Relaxed structures from a DFT study of K on Hf's site in HfO2 (P42/nmc)

They can include metastable forms and reference structures, such as a clean host or a free molecule. Learned potentials proposed many of the starting structures, and made any amorphous part.

A periodic cell (Hf19KO40, charge -3), relaxed in r2SCAN:
60
Lattice="3.5764 7.1528 -5.2019 3.5764 7.1528 5.2019 7.1528 -3.5764 -5.2019" pbc="T T T"
O 9.785 2.362 -8.16
O 8.182 4.576 -7.504
Hf 6.369 4.483 -6.45
Hf 9.869 4.514 -6.399
O 6.503 2.659 -5.598
O 9.591 2.702 -5.598
O 6.393 6.302 -5.481
O 9.723 6.333 -5.529
O 13.512 9.698 -5.503
O 8.014 8.158 -5.001
O 4.764 4.424 -4.876
O 8.071 0.837 -4.834
O 8.028 4.524 -4.835
O 11.301 8.089 -4.843
Hf 8.051 -1.033 -3.961
Hf 8.045 6.394 -3.959
Hf 4.336 2.676 -3.853
Hf 8.049 2.68 -3.9
Hf 4.433 6.203 -3.899
Hf 11.578 6.288 -3.902
Hf 11.624 9.831 -3.908
Hf 8.086 9.885 -3.901
O 6.201 2.662 -2.969
O 9.898 2.704 -2.97
O 9.887 10.155 -2.959
O 6.31 -0.598 -2.935
O 9.789 5.963 -2.935
O 6.271 6.082 -2.931
O 6.249 10.01 -2.931
O 2.577 2.648 -2.805
O 4.164 8.002 -2.567
O 8.359 8.09 -2.565
O 4.43 1.02 -2.327
O 4.394 4.363 -2.281
O 11.49 7.943 -2.301
O 8.129 11.731 -2.281
O 8.073 1.146 -2.203
O 8.028 4.223 -2.205
Hf 6.248 0.998 -1.354
Hf 9.851 4.362 -1.353
Hf 6.214 4.501 -1.41
Hf 6.308 11.586 -1.408
Hf 2.685 0.893 -1.304
K 6.262 8.045 -1.304
Hf 2.575 4.453 -1.25
Hf 9.803 7.998 -1.193
O 2.556 2.636 -0.277
O 6.165 2.814 -0.3
O 9.951 6.178 -0.328
O 6.307 5.947 -0.041
O 6.218 10.14 -0.043
O 0.933 0.777 0.199
O 4.182 4.515 0.326
O 4.296 8.033 0.321
O 8.223 8.054 0.325
O 8.374 4.42 0.359
Hf 8.101 6.22 1.298
Hf 4.611 6.261 1.35
O 6.37 6.296 2.396
O 4.516 7.929 2.87

A periodic cell (Hf19KO40, charge -1), relaxed in r2SCAN:
60
Lattice="3.5764 7.1528 -5.2019 3.5764 7.1528 5.2019 7.1528 -3.5764 -5.2019" pbc="T T T"
O 9.774 2.429 -8.095
O 8.231 4.573 -7.599
Hf 6.474 4.51 -6.583
Hf 9.944 4.588 -6.507
O 10.012 2.815 -5.502
O 6.058 6.158 -5.496
O 9.697 6.366 -5.496
O 13.452 9.851 -5.501
O 6.214 2.849 -5.418
O 8.07 4.49 -4.976
O 8.079 1.019 -4.87
O 7.748 8.068 -4.908
O 11.555 8.088 -4.869
Hf 8.119 -0.948 -3.966
Hf 11.684 9.878 -3.964
Hf 4.407 6.212 -3.944
Hf 8.049 6.297 -3.941
Hf 8.14 9.785 -3.854
Hf 4.491 2.647 -3.75
Hf 8.095 2.762 -3.829
Hf 11.549 6.412 -3.654
O 6.267 5.959 -3.004
O 6.328 -0.653 -2.906
O 9.928 2.628 -2.897
O 6.284 2.675 -2.853
O 9.754 5.884 -2.939
O 6.326 10.045 -2.884
O 9.962 10.065 -2.858
O 2.668 2.738 -2.81
O 4.243 7.989 -2.661
O 8.504 8.042 -2.587
O 8.095 1.065 -2.263
O 4.478 4.413 -2.289
O 8.199 11.783 -2.329
O 4.478 1.031 -2.238
O 8.063 4.256 -2.248
O 11.512 7.943 -2.231
K 6.398 7.895 -1.518
Hf 6.36 11.75 -1.448
Hf 2.655 0.881 -1.28
Hf 6.339 0.944 -1.34
Hf 6.275 4.463 -1.332
Hf 9.896 4.499 -1.325
Hf 2.69 4.504 -1.248
Hf 9.83 8.187 -1.111
O 2.461 2.695 -0.313
O 9.935 6.3 -0.305
O 6.187 2.703 -0.218
O 6.243 5.988 -0.048
O 5.393 9.336 -0.048
O 0.892 0.856 0.154
O 4.454 8.174 0.156
O 4.259 4.404 0.325
O 8.24 4.49 0.264
O 8.184 8.092 0.331
O 7.536 11.36 0.266
Hf 4.631 6.184 1.298
Hf 8.121 6.272 1.265
O 6.413 6.337 2.393
O 4.527 8.001 2.784

A periodic cell (Hf19KO40, charge +1), relaxed in r2SCAN:
60
Lattice="3.5764 7.1528 -5.2019 3.5764 7.1528 5.2019 7.1528 -3.5764 -5.2019" pbc="T T T"
O 9.698 2.502 -7.988
O 8.133 4.503 -7.675
Hf 9.918 4.43 -6.797
Hf 6.44 4.424 -6.533
O 10.399 2.97 -5.489
O 9.818 6.164 -5.538
O 11.573 5.456 -5.444
O 6.059 6.099 -5.428
O 13.334 9.784 -5.428
O 6.285 2.734 -5.346
O 7.997 7.863 -5.073
O 8.086 4.424 -5.005
O 8.37 1.022 -4.756
O 11.18 8.093 -4.639
Hf 8.117 -1.004 -4.077
Hf 4.405 6.154 -3.977
Hf 11.609 9.961 -3.979
Hf 8.009 6.166 -3.854
Hf 8.056 9.665 -3.936
Hf 4.544 2.632 -3.751
Hf 8.03 2.723 -3.743
Hf 11.608 6.473 -3.451
O 6.373 -0.77 -2.901
O 6.236 6.008 -2.938
O 4.296 7.922 -2.85
O 6.287 10.038 -2.905
O 2.746 2.636 -2.813
O 9.895 2.648 -2.827
O 6.26 2.676 -2.754
O 9.766 5.992 -2.838
O 9.892 9.92 -2.783
O 8.294 8.008 -2.617
O 4.513 0.91 -2.363
O 8.031 4.369 -2.317
O 4.464 4.457 -2.306
O 8.199 11.755 -2.328
O 8.046 1.117 -2.107
O 11.579 7.861 -2.023
Hf 6.366 11.697 -1.475
Hf 2.675 0.778 -1.352
K 6.272 7.963 -1.426
Hf 6.268 0.963 -1.261
Hf 6.247 4.545 -1.304
Hf 9.872 4.47 -1.324
Hf 9.712 8.159 -1.231
Hf 2.769 4.553 -1.111
O 2.678 2.568 -0.273
O 9.985 6.344 -0.283
O 6.164 2.777 -0.205
O 5.448 9.912 -0.175
O 0.877 0.812 -0.037
O 6.197 6.058 0.022
O 8.22 4.557 0.196
O 7.607 11.34 0.237
O 8.127 8.107 0.26
O 4.269 4.368 0.352
Hf 8.117 6.339 1.286
Hf 4.619 6.09 1.393
O 6.425 6.272 2.473
O 4.541 7.994 2.594

A periodic cell (Hf19KO40, charge -2, atomic moments summing to 0.9 μB), relaxed in r2SCAN:
60
Lattice="3.5764 7.1528 -5.2019 3.5764 7.1528 5.2019 7.1528 -3.5764 -5.2019" pbc="T T T"
O 9.771 2.299 -8.176
O 8.192 4.531 -7.525
Hf 6.44 4.488 -6.439
Hf 9.91 4.548 -6.412
O 9.541 2.721 -5.617
O 6.267 6.281 -5.468
O 9.687 6.336 -5.494
O 13.388 9.762 -5.51
O 6.349 2.721 -5.432
O 4.449 4.382 -4.997
O 7.939 8.188 -5.001
O 8.029 0.892 -4.794
O 7.983 4.536 -4.837
O 11.246 8.085 -4.731
Hf 8.092 -1.009 -4.007
Hf 8.021 6.417 -3.957
Hf 4.438 6.216 -3.916
Hf 11.695 9.955 -3.946
Hf 4.557 2.689 -3.843
Hf 8.109 2.704 -3.848
Hf 11.555 6.182 -3.806
Hf 8.201 9.873 -3.834
O 2.708 2.469 -3.043
O 9.971 2.617 -2.972
O 6.297 10.045 -2.992
O 6.383 -0.661 -2.877
O 9.711 5.919 -2.925
O 6.261 6.051 -2.927
O 6.25 2.668 -2.845
O 10.013 9.929 -2.793
O 4.184 7.923 -2.591
O 8.345 8.075 -2.56
O 8.256 11.64 -2.376
O 4.523 0.917 -2.321
O 4.43 4.344 -2.308
O 8.091 1.204 -2.172
O 8.043 4.175 -2.17
O 11.555 7.697 -2.213
Hf 6.397 11.709 -1.5
Hf 2.718 0.9 -1.357
Hf 6.233 4.511 -1.365
Hf 6.313 0.98 -1.31
Hf 2.623 4.491 -1.261
Hf 9.857 4.469 -1.318
K 6.249 8.118 -1.293
Hf 9.852 8.097 -1.218
O 2.444 2.65 -0.411
O 9.932 6.266 -0.306
O 5.6 10.303 -0.251
O 6.234 2.818 -0.183
O 6.305 6.004 -0.049
O 0.868 0.788 0.171
O 4.224 4.482 0.279
O 4.261 7.975 0.305
O 8.205 8.099 0.29
O 8.351 4.537 0.353
Hf 4.673 6.239 1.305
Hf 8.156 6.338 1.322
O 6.395 6.314 2.403
O 4.506 7.983 2.842

A periodic cell (Hf19KO40, atomic moments summing to 0.9 μB), relaxed in r2SCAN:
60
Lattice="3.5764 7.1528 -5.2019 3.5764 7.1528 5.2019 7.1528 -3.5764 -5.2019" pbc="T T T"
O 9.826 2.239 -8.215
O 8.302 4.521 -7.607
Hf 6.546 4.537 -6.557
Hf 9.904 4.785 -6.402
O 9.698 2.855 -5.65
O 13.534 9.872 -5.556
O 6.028 6.196 -5.482
O 6.286 2.876 -5.388
O 9.533 6.582 -5.395
O 8.082 4.633 -4.973
O 11.704 8.092 -5.012
O 8.044 1.049 -4.915
O 7.537 8.188 -4.783
Hf 4.449 6.113 -3.979
Hf 8.193 -0.748 -3.935
Hf 8.165 2.852 -3.933
Hf 8.033 6.428 -3.87
Hf 11.724 9.844 -3.944
Hf 4.572 2.641 -3.753
Hf 11.533 6.439 -3.775
Hf 8.206 9.846 -3.8
O 9.946 2.557 -2.999
O 6.255 5.934 -2.93
O 9.805 5.927 -2.91
O 6.377 10.033 -2.878
O 6.369 -0.736 -2.814
O 6.392 2.664 -2.837
O 10.025 10.05 -2.805
O 4.224 7.821 -2.624
O 8.502 8.068 -2.552
O 8.16 0.924 -2.378
O 4.465 4.239 -2.254
O 8.106 4.271 -2.265
O 11.529 7.941 -2.33
O 8.268 11.755 -2.327
O 4.559 1.103 -2.168
Hf 6.39 11.79 -1.466
Hf 6.434 1.016 -1.383
K 6.416 7.941 -1.387
Hf 2.74 0.915 -1.307
Hf 6.298 4.446 -1.34
Hf 2.667 4.6 -1.26
Hf 9.881 4.553 -1.288
Hf 9.883 8.208 -1.117
O 2.258 2.725 -0.504
O 4.71 9.246 -0.497
O 9.911 6.329 -0.269
O 6.212 2.69 -0.163
O 6.254 5.961 -0.002
O 7.585 11.319 0.232
O 4.19 4.439 0.34
O 8.254 4.454 0.253
O 4.236 8.117 0.387
O 8.247 8.08 0.353
O 0.799 0.908 0.465
Hf 8.204 6.226 1.244
Hf 4.734 6.146 1.431
O 6.202 9.549 2.034
O 6.532 6.329 2.439
O 4.508 7.805 2.985

A periodic cell (Hf19KO40, charge -1), relaxed in r2SCAN:
60
Lattice="3.5764 7.1528 -5.2019 3.5764 7.1528 5.2019 7.1528 -3.5764 -5.2019" pbc="T T T"
O 9.998 2.865 -8.003
O 8.044 4.53 -7.636
Hf 6.214 4.452 -6.58
Hf 9.572 4.566 -6.381
O 6.653 2.635 -5.843
O 9.577 2.736 -5.488
O 6.183 6.201 -5.467
O 9.814 6.402 -5.411
O 13.583 9.74 -5.418
O 8.065 0.85 -5.016
O 4.778 4.225 -4.966
O 7.875 8.02 -5.032
O 11.373 8.351 -5.043
O 8.044 4.593 -4.945
O 4.76 7.993 -4.424
Hf 8.064 9.825 -4.059
Hf 7.975 2.719 -4.018
Hf 4.575 6.032 -4.009
Hf 11.581 6.573 -4.026
Hf 8.088 -0.835 -3.928
Hf 4.274 2.577 -3.851
Hf 8.075 6.372 -3.877
Hf 11.779 9.964 -3.822
O 9.854 10.294 -3.25
O 6.174 2.496 -3.123
O 2.486 2.429 -2.855
O 9.741 2.65 -2.919
O 6.28 6.115 -2.853
O 6.304 10.044 -2.944
O 6.344 -1.034 -2.83
O 9.89 6.013 -2.843
O 8.552 8.132 -2.693
O 11.659 8.107 -2.5
O 4.418 0.814 -2.398
O 7.983 0.884 -2.417
O 7.926 4.291 -2.362
O 4.36 4.378 -2.428
O 8.01 11.775 -2.317
Hf 6.211 0.989 -1.426
Hf 9.715 4.35 -1.398
K 6.575 8.141 -1.391
Hf 6.183 11.639 -1.447
Hf 2.657 0.864 -1.256
Hf 6.175 4.605 -1.316
Hf 2.67 4.564 -1.224
Hf 9.936 7.892 -1.249
O 4.382 7.957 -0.95
O 5.83 2.761 -0.575
O 2.647 2.709 -0.338
O 10.038 6.082 -0.283
O 6.298 6.091 0.003
O 6.129 10.187 -0.046
O 8.163 4.41 0.156
O 4.254 4.587 0.225
O 8.371 8.014 0.264
O 4.337 8.091 0.52
Hf 8.037 6.217 1.284
Hf 4.559 6.204 1.455
O 6.331 6.242 2.424
O 4.431 7.665 3.126

A periodic cell (Hf19KO40, charge -1), relaxed in HSE06:
60
Lattice="3.5764 7.1528 -5.2019 3.5764 7.1528 5.2019 7.1528 -3.5764 -5.2019" pbc="T T T"
O 9.777 2.438 -8.077
O 8.224 4.569 -7.606
Hf 6.469 4.51 -6.582
Hf 9.939 4.592 -6.513
O 10.003 2.824 -5.481
O 6.056 6.159 -5.48
O 9.714 6.366 -5.475
O 13.455 9.849 -5.482
O 6.22 2.845 -5.403
O 8.071 4.497 -4.987
O 8.076 1.019 -4.894
O 7.757 8.071 -4.924
O 11.576 8.086 -4.899
Hf 8.119 -0.945 -3.963
Hf 11.683 9.871 -3.957
Hf 4.412 6.212 -3.944
Hf 8.047 6.306 -3.943
Hf 8.139 9.795 -3.855
Hf 8.096 2.763 -3.836
Hf 4.495 2.649 -3.745
Hf 11.54 6.411 -3.657
O 6.274 5.962 -2.986
O 6.328 -0.669 -2.883
O 9.922 2.63 -2.879
O 9.748 5.896 -2.92
O 6.325 10.042 -2.875
O 2.663 2.734 -2.803
O 6.286 2.672 -2.839
O 9.958 10.063 -2.848
O 4.25 7.987 -2.669
O 8.497 8.048 -2.599
O 4.477 1.02 -2.256
O 8.093 1.048 -2.292
O 8.06 4.254 -2.254
O 4.478 4.414 -2.303
O 11.509 7.959 -2.259
O 8.194 11.773 -2.343
K 6.405 7.896 -1.517
Hf 6.356 11.742 -1.45
Hf 2.652 0.884 -1.283
Hf 6.337 0.941 -1.345
Hf 6.271 4.465 -1.327
Hf 9.893 4.493 -1.319
Hf 2.689 4.511 -1.243
Hf 9.831 8.186 -1.112
O 2.468 2.697 -0.301
O 9.931 6.301 -0.288
O 6.193 2.698 -0.204
O 5.385 9.312 -0.051
O 6.253 5.998 -0.033
O 0.893 0.861 0.142
O 4.472 8.183 0.14
O 4.266 4.414 0.304
O 8.236 4.487 0.255
O 8.183 8.093 0.321
O 7.542 11.354 0.257
Hf 4.625 6.192 1.303
Hf 8.118 6.272 1.272
O 6.407 6.334 2.408
O 4.521 8.001 2.766

A periodic cell (Hf19KO40, charge -2, net moment 1 μB), relaxed in HSE06:
60
Lattice="3.5764 7.1528 -5.2019 3.5764 7.1528 5.2019 7.1528 -3.5764 -5.2019" pbc="T T T"
O 9.771 2.315 -8.159
O 8.189 4.528 -7.538
Hf 6.437 4.483 -6.439
Hf 9.913 4.548 -6.417
O 9.554 2.725 -5.6
O 6.263 6.278 -5.453
O 9.689 6.328 -5.479
O 13.388 9.758 -5.496
O 6.348 2.718 -5.412
O 4.446 4.373 -5.019
O 7.945 8.187 -5.021
O 7.987 4.539 -4.852
O 8.031 0.891 -4.813
O 11.278 8.078 -4.753
Hf 8.093 -1.011 -4.009
Hf 8.016 6.421 -3.96
Hf 4.434 6.215 -3.92
Hf 11.692 9.945 -3.944
Hf 4.555 2.688 -3.835
Hf 8.107 2.704 -3.849
Hf 11.544 6.183 -3.798
Hf 8.205 9.871 -3.836
O 2.707 2.476 -3.028
O 9.973 2.622 -2.955
O 6.302 10.05 -2.99
O 6.385 -0.669 -2.86
O 9.7 5.93 -2.903
O 6.259 6.052 -2.919
O 6.244 2.668 -2.828
O 10.01 9.922 -2.773
O 4.192 7.928 -2.604
O 8.333 8.082 -2.57
O 8.257 11.644 -2.397
O 4.526 0.914 -2.335
O 4.43 4.35 -2.323
O 8.098 1.192 -2.194
O 8.036 4.18 -2.18
O 11.548 7.705 -2.217
Hf 6.405 11.707 -1.509
Hf 2.718 0.9 -1.359
Hf 6.228 4.513 -1.365
Hf 6.321 0.969 -1.313
Hf 2.62 4.496 -1.257
Hf 9.851 4.466 -1.313
K 6.245 8.119 -1.297
Hf 9.842 8.098 -1.213
O 2.455 2.651 -0.397
O 9.924 6.268 -0.288
O 5.587 10.307 -0.253
O 6.245 2.814 -0.172
O 6.315 6.01 -0.039
O 0.871 0.79 0.155
O 4.236 4.487 0.26
O 8.342 4.527 0.343
O 4.265 7.973 0.299
O 8.194 8.1 0.285
Hf 4.679 6.241 1.308
Hf 8.153 6.333 1.323
O 6.394 6.31 2.422
O 4.504 7.988 2.832

A periodic cell (Hf19KO40, charge -3), relaxed in HSE06:
60
Lattice="3.5764 7.1528 -5.2019 3.5764 7.1528 5.2019 7.1528 -3.5764 -5.2019" pbc="T T T"
O 9.782 2.374 -8.142
O 8.184 4.572 -7.519
Hf 6.366 4.481 -6.449
Hf 9.873 4.515 -6.4
O 6.495 2.654 -5.582
O 9.601 2.706 -5.582
O 6.384 6.304 -5.464
O 9.731 6.329 -5.512
O 13.508 9.696 -5.488
O 8.019 8.156 -5.02
O 8.067 0.835 -4.852
O 4.756 4.421 -4.896
O 8.031 4.525 -4.852
O 11.313 8.092 -4.861
Hf 8.053 -1.036 -3.962
Hf 8.044 6.395 -3.96
Hf 4.336 2.676 -3.85
Hf 8.049 2.68 -3.9
Hf 4.43 6.205 -3.902
Hf 11.576 6.291 -3.898
Hf 11.625 9.831 -3.907
Hf 8.09 9.884 -3.903
O 6.201 2.666 -2.951
O 9.898 2.7 -2.952
O 6.313 -0.607 -2.915
O 9.785 5.972 -2.914
O 6.269 6.083 -2.925
O 6.252 10.009 -2.924
O 9.891 10.143 -2.942
O 2.58 2.652 -2.788
O 4.173 7.998 -2.576
O 8.349 8.094 -2.575
O 4.428 1.011 -2.345
O 4.398 4.372 -2.299
O 11.489 7.946 -2.316
O 8.123 11.723 -2.298
O 8.078 1.135 -2.218
O 8.023 4.231 -2.22
Hf 6.25 0.996 -1.357
Hf 9.85 4.363 -1.357
Hf 6.212 4.505 -1.409
Hf 6.31 11.583 -1.406
Hf 2.685 0.892 -1.304
K 6.261 8.045 -1.303
Hf 2.578 4.455 -1.248
Hf 9.8 7.998 -1.197
O 2.565 2.634 -0.261
O 6.169 2.816 -0.285
O 9.943 6.183 -0.309
O 6.311 5.956 -0.031
O 6.213 10.131 -0.031
O 0.927 0.78 0.18
O 8.363 4.418 0.341
O 4.19 4.517 0.306
O 4.298 8.036 0.316
O 8.223 8.053 0.319
Hf 8.1 6.217 1.301
Hf 4.611 6.262 1.352
O 6.366 6.291 2.413
O 4.519 7.936 2.853

A periodic cell (Hf19KO40, charge -2, net moment 1 μB), relaxed in HSE06:
60
Lattice="3.5764 7.1528 -5.2019 3.5764 7.1528 5.2019 7.1528 -3.5764 -5.2019" pbc="T T T"
O 9.805 2.293 -8.217
O 8.16 4.494 -7.529
Hf 6.359 4.5 -6.474
Hf 9.856 4.61 -6.405
O 6.438 2.687 -5.553
O 9.589 2.754 -5.642
O 13.691 9.727 -5.564
O 6.267 6.31 -5.431
O 9.735 6.404 -5.395
O 11.633 7.993 -5.009
O 7.872 8.156 -4.954
O 8.009 0.88 -4.934
O 8.02 4.58 -4.882
O 4.833 4.434 -4.777
Hf 8.04 2.732 -3.963
Hf 8.036 -0.913 -3.936
Hf 4.417 6.354 -3.932
Hf 7.94 6.416 -3.902
Hf 11.582 9.72 -3.885
Hf 8.067 9.881 -3.893
Hf 4.408 2.616 -3.77
Hf 11.418 6.256 -3.829
O 9.86 2.647 -3.002
O 6.253 10.013 -2.952
O 6.272 2.657 -2.901
O 6.202 6.05 -2.868
O 9.857 10.103 -2.917
O 6.246 -0.718 -2.809
O 9.717 5.985 -2.84
O 4.17 7.984 -2.558
O 8.311 8.079 -2.545
O 8.024 0.981 -2.392
O 11.431 7.965 -2.377
O 8.144 11.798 -2.305
O 4.454 1.098 -2.233
O 4.382 4.194 -2.214
O 8.014 4.233 -2.22
Hf 6.255 11.693 -1.524
Hf 6.276 0.971 -1.379
Hf 6.186 4.444 -1.381
Hf 2.652 0.929 -1.3
Hf 9.823 4.394 -1.322
Hf 2.571 4.51 -1.294
Hf 9.753 8.023 -1.156
K 6.26 8.083 -1.244
O 2.511 2.708 -0.339
O 9.87 6.188 -0.256
O 6.237 2.711 -0.225
O 6.85 10.283 -0.23
O 6.337 5.92 -0.011
O 0.928 0.91 0.198
O 8.382 4.301 0.349
O 4.215 4.525 0.307
O 4.298 8.075 0.304
O 8.248 7.984 0.395
Hf 8.101 6.107 1.26
Hf 4.642 6.264 1.369
O 6.095 9.713 2.234
O 6.41 6.341 2.429
O 4.46 7.914 2.856

A periodic cell (Hf19KO40, charge +1), relaxed in HSE06:
60
Lattice="3.5764 7.1528 -5.2019 3.5764 7.1528 5.2019 7.1528 -3.5764 -5.2019" pbc="T T T"
O 9.669 2.472 -7.997
O 8.087 4.46 -7.752
O 7.976 0.727 -7.17
Hf 9.842 4.303 -6.821
Hf 6.424 4.424 -6.55
O 10.261 6.044 -5.571
O 10.353 2.902 -5.483
O 11.566 5.455 -5.41
O 6.068 6.107 -5.387
O 13.316 9.788 -5.405
O 6.358 2.73 -5.339
O 8.175 4.488 -5.102
O 8.149 7.761 -5.129
O 8.434 0.974 -4.722
O 11.112 8.118 -4.603
Hf 8.087 -0.993 -4.025
Hf 4.381 6.14 -3.966
Hf 8.028 9.61 -3.986
Hf 11.555 9.968 -4.016
Hf 8.044 2.715 -3.799
Hf 7.964 6.153 -3.82
Hf 4.528 2.654 -3.728
Hf 11.624 6.524 -3.438
O 6.304 -0.77 -2.859
O 6.22 6.051 -2.903
O 6.291 10.044 -2.887
O 6.27 2.656 -2.767
O 9.887 2.698 -2.801
O 9.771 6.039 -2.825
O 4.259 7.922 -2.832
O 9.83 9.905 -2.765
O 2.747 2.792 -2.69
O 8.218 7.988 -2.643
O 4.465 0.952 -2.396
O 8.014 4.392 -2.394
O 4.493 4.495 -2.328
O 8.176 11.803 -2.293
O 8.051 1.1 -2.141
Hf 6.351 11.666 -1.456
K 6.228 8.002 -1.407
Hf 2.658 0.738 -1.337
Hf 6.267 0.977 -1.299
Hf 9.862 4.468 -1.339
Hf 6.262 4.581 -1.289
Hf 9.659 8.163 -1.272
Hf 2.772 4.462 -1.124
O 2.755 2.478 -0.192
O 6.161 2.787 -0.228
O 9.94 6.359 -0.249
O 5.529 9.935 -0.116
O 0.854 0.837 -0.046
O 6.191 6.104 0.033
O 8.172 4.567 0.109
O 8.121 8.147 0.243
O 7.64 11.358 0.24
O 4.305 4.354 0.351
Hf 8.101 6.362 1.25
Hf 4.596 6.087 1.397
O 6.424 6.252 2.49
O 4.584 8.026 2.562

A periodic cell (Hf19KO40, net moment 1 μB), relaxed in HSE06:
60
Lattice="3.5764 7.1528 -5.2019 3.5764 7.1528 5.2019 7.1528 -3.5764 -5.2019" pbc="T T T"
O 9.814 2.246 -8.203
O 8.294 4.51 -7.623
Hf 6.541 4.537 -6.561
Hf 9.896 4.787 -6.406
O 9.709 2.859 -5.629
O 6.018 6.192 -5.471
O 13.534 9.869 -5.542
O 6.287 2.876 -5.374
O 9.553 6.581 -5.378
O 8.089 4.637 -4.991
O 11.714 8.091 -5.032
O 8.046 1.054 -4.934
O 7.546 8.188 -4.796
Hf 4.447 6.096 -3.964
Hf 8.188 -0.742 -3.939
Hf 8.164 2.854 -3.934
Hf 8.032 6.428 -3.866
Hf 11.721 9.844 -3.946
Hf 4.576 2.638 -3.753
Hf 11.53 6.438 -3.775
Hf 8.204 9.851 -3.799
O 9.943 2.564 -2.985
O 6.267 5.935 -2.916
O 9.807 5.934 -2.897
O 6.375 10.036 -2.873
O 6.368 -0.749 -2.796
O 6.388 2.672 -2.822
O 10.018 10.039 -2.789
O 4.238 7.799 -2.616
O 8.492 8.069 -2.559
O 8.153 0.932 -2.404
O 4.466 4.266 -2.28
O 8.108 4.276 -2.273
O 11.527 7.945 -2.344
O 8.266 11.751 -2.342
O 4.561 1.089 -2.184
Hf 6.383 11.783 -1.471
Hf 6.438 1.012 -1.385
K 6.416 7.945 -1.39
Hf 2.74 0.91 -1.309
Hf 6.297 4.455 -1.337
Hf 9.88 4.546 -1.284
Hf 2.666 4.607 -1.256
Hf 9.883 8.211 -1.122
O 2.255 2.722 -0.5
O 4.719 9.233 -0.485
O 9.919 6.328 -0.256
O 6.215 2.685 -0.152
O 6.261 5.975 0.01
O 8.24 4.457 0.237
O 7.578 11.309 0.22
O 4.201 4.443 0.317
O 4.26 8.128 0.343
O 8.246 8.079 0.34
O 0.783 0.904 0.51
Hf 8.201 6.226 1.245
Hf 4.726 6.159 1.431
O 6.205 9.553 2.049
O 6.527 6.324 2.45
O 4.51 7.804 2.971

A periodic cell (Hf19KO40, charge -1), relaxed in HSE06:
60
Lattice="3.5764 7.1528 -5.2019 3.5764 7.1528 5.2019 7.1528 -3.5764 -5.2019" pbc="T T T"
O 9.996 2.868 -7.99
O 8.05 4.528 -7.656
Hf 6.219 4.451 -6.582
Hf 9.576 4.563 -6.389
O 6.65 2.633 -5.834
O 9.586 2.731 -5.479
O 6.191 6.202 -5.452
O 9.819 6.399 -5.4
O 13.58 9.746 -5.404
O 11.387 8.341 -5.063
O 8.065 0.846 -5.034
O 4.76 4.227 -4.987
O 8.039 4.588 -4.962
O 7.889 8.018 -5.048
O 4.753 7.994 -4.426
Hf 8.064 9.825 -4.054
Hf 7.975 2.717 -4.018
Hf 4.571 6.03 -4.007
Hf 11.578 6.57 -4.025
Hf 8.091 -0.83 -3.928
Hf 8.067 6.365 -3.88
Hf 4.27 2.583 -3.845
Hf 11.782 9.96 -3.828
O 9.857 10.283 -3.237
O 6.173 2.508 -3.11
O 9.742 2.651 -2.905
O 6.301 10.039 -2.929
O 6.349 -1.032 -2.814
O 2.487 2.445 -2.836
O 9.888 6.022 -2.825
O 6.274 6.123 -2.841
O 8.536 8.131 -2.702
O 11.656 8.117 -2.513
O 4.418 0.814 -2.415
O 7.986 0.889 -2.43
O 7.926 4.306 -2.385
O 4.362 4.38 -2.439
O 8.011 11.765 -2.33
Hf 6.212 0.985 -1.428
Hf 9.71 4.349 -1.405
K 6.575 8.141 -1.387
Hf 6.185 11.636 -1.441
Hf 2.663 0.862 -1.259
Hf 6.178 4.606 -1.31
Hf 9.93 7.886 -1.254
Hf 2.67 4.557 -1.228
O 4.39 7.955 -0.927
O 5.838 2.757 -0.564
O 2.653 2.705 -0.319
O 10.014 6.082 -0.263
O 6.3 6.1 0.014
O 6.128 10.173 -0.037
O 8.141 4.405 0.134
O 4.264 4.59 0.211
O 8.375 8.023 0.256
O 4.334 8.089 0.502
Hf 8.043 6.221 1.278
Hf 4.561 6.204 1.457
O 6.333 6.242 2.435
O 4.431 7.669 3.122

A periodic cell (Hf19KO40, charge -1), relaxed in DD-RSH-CAM:
60
Lattice="3.5764 7.1528 -5.2019 3.5764 7.1528 5.2019 7.1528 -3.5764 -5.2019" pbc="T T T"
O 9.78 2.435 -8.085
O 8.222 4.572 -7.597
Hf 6.465 4.51 -6.581
Hf 9.936 4.591 -6.51
O 9.996 2.818 -5.489
O 6.06 6.163 -5.484
O 9.706 6.366 -5.479
O 13.461 9.85 -5.487
O 6.228 2.839 -5.414
O 8.068 4.498 -4.977
O 8.074 1.015 -4.888
O 7.756 8.072 -4.92
O 11.57 8.085 -4.89
Hf 8.118 -0.945 -3.963
Hf 11.683 9.868 -3.957
Hf 4.413 6.218 -3.946
Hf 8.046 6.308 -3.942
Hf 8.139 9.795 -3.856
Hf 8.095 2.761 -3.836
Hf 4.497 2.65 -3.746
Hf 11.541 6.408 -3.655
O 6.273 5.962 -2.988
O 6.328 -0.667 -2.885
O 9.923 2.631 -2.883
O 9.749 5.904 -2.918
O 6.325 10.049 -2.88
O 9.959 10.072 -2.858
O 2.665 2.731 -2.81
O 6.287 2.673 -2.844
O 4.245 7.987 -2.667
O 8.495 8.056 -2.595
O 4.477 1.025 -2.252
O 8.095 1.054 -2.285
O 8.062 4.252 -2.251
O 4.478 4.408 -2.301
O 11.512 7.957 -2.254
O 8.195 11.777 -2.347
K 6.402 7.896 -1.513
Hf 6.361 11.751 -1.457
Hf 2.652 0.886 -1.282
Hf 6.335 0.94 -1.347
Hf 6.271 4.462 -1.33
Hf 9.891 4.494 -1.319
Hf 2.69 4.509 -1.245
Hf 9.833 8.178 -1.112
O 2.467 2.697 -0.305
O 9.932 6.296 -0.288
O 6.193 2.698 -0.211
O 6.254 5.992 -0.034
O 5.361 9.295 -0.05
O 0.897 0.862 0.146
O 4.46 8.183 0.15
O 4.267 4.414 0.304
O 8.243 4.485 0.262
O 8.193 8.091 0.329
O 7.553 11.356 0.251
Hf 4.627 6.188 1.3
Hf 8.119 6.27 1.274
O 6.407 6.335 2.404
O 4.521 8.004 2.773
